Computed properties of Ca3ZnF8 (Cmmm)

Ca3ZnF8 was modelled from Mg3ZnF8 (Cmmm; itself made from MgF2 by substitution) by replacing Mg by Ca.

How was it computed?
The geometry is from PBEsol (VASP, 520 eV cutoff) under symmetry constraints. Values from the machine-learned potential SevenNet-l3i5 follow a separate relaxation.

Computing times, on virtual CPUs of a shared server
Method | k-points | One run
PBEsol (VASP) | 6×6×5 | 3 min on 2 CPUs
SevenNet-l3i5 | n/a | under 1 s on 1 CPU
One run is the wall time to compute the 12-atom cell from scratch, at fixed geometry with those k-points, plus any analysis of its bands, orbitals and charges, which differs between methods.

Where are the atoms?
data_Ca3ZnF8
_symmetry_space_group_name_H-M 'Cmmm'
_symmetry_Int_Tables_number 65
_cell_length_a 7.116
_cell_length_b 7.163
_cell_length_c 6.888
_cell_angle_alpha 90
_cell_angle_beta 90
_cell_angle_gamma 90
loop_
_atom_site_label
_atom_site_fract_x
_atom_site_fract_y
_atom_site_fract_z
F1 0 0.3135 0.2687
F2 0.1902 0 0
F3 0.2134 0 0.5
Ca1 0 0.5 0
Ca2 0 0 0.2588
Zn1 0 0.5 0.5

Ca has 6 F at 2.20 to 2.28 Å; Zn has 6 F at 2.04 to 2.08 Å.

What does the calculation predict?
Property | Method and value
Band gap (eV) | PBEsol gives 5.49
Formation energy (eV/atom) | PBEsol gives −3.489, SevenNet-l3i5 gives −3.528
Volume per atom (Å³) | PBEsol gives 14.63, SevenNet-l3i5 gives 15.25
Bulk modulus (GPa) | SevenNet-l3i5 gives 71
Harmonic-mean electron mass (m_e) | PBEsol gives 0.592

In PBEsol the gap is indirect; the valence edge is mainly F p and Zn d; the conduction edge is mainly Zn s and F s.

What is known of its stability?
At 0 K, SevenNet-l3i5 finds no imaginary vibration in a supercell of 48 atoms.